Orthorhombic Li4Ag4S3O from first principles

This crystal was built from NaAgO (R3m; itself made from Na2O by substitution) by replacing Na by Li, then relaxing it anew from a structure of space group I4/mmm, then replacing 75% of the O by S in an ordered pattern.

Method
The DFT code relaxed the cell in PBE, with the DFT code's soft PAW datasets, plane waves to 420 eV, Gaussian smearing of 0.02 eV. A copy was also relaxed with the machine-learned potential SevenNet-0.

Computing times, on virtual CPUs of a shared Intel Xeon (Granite Rapids) server
Method | k-points | One run
PBE | 6×6×6 | 2.8 min on 1 CPU
SevenNet-0 | n/a | under 1 s on 1 CPU
One run is the wall time to compute the 12-atom cell from scratch, at fixed geometry with those k-points, plus any analysis of its bands, orbitals and charges, which differs between methods.

The formation energy's elemental references include the S8 molecule.

Properties
Property | Method and value
Band gap (eV) | PBE gives 1.32
Formation energy (eV/atom) | PBE gives −0.742, SevenNet-0 gives −0.727
Volume per atom (Å³) | PBE gives 20.44, SevenNet-0 gives 20.66
Bulk modulus (GPa) | SevenNet-0 gives 36
Harmonic-mean electron mass (m_e) | PBE gives 0.390
Harmonic-mean hole mass (m_e) | PBE gives 1.26

In PBE the gap is indirect; the valence edge is mainly Ag d and S p.

Stability
At 0 K, PBE finds it unstable, with imaginary vibration at the zone centre (down to 137i cm⁻¹).

Structure
Orthorhombic, Imm2 (No. 44), with a = 4.505 Å, b = 10.295 Å, c = 10.579 Å
S 2b (0, 1/2, 0.1791), 4d (0, 0.2050, 0.5112)
O 2b (1/2, 0, 0.3331)
Li 2a (0, 0, 0.3549), 2a (0, 0, 0.6380), 4d (0, 0.3684, 0.9698)
Ag 4d (0, 0.3541, 0.6841), 4d (0, 0.3367, 0.3324)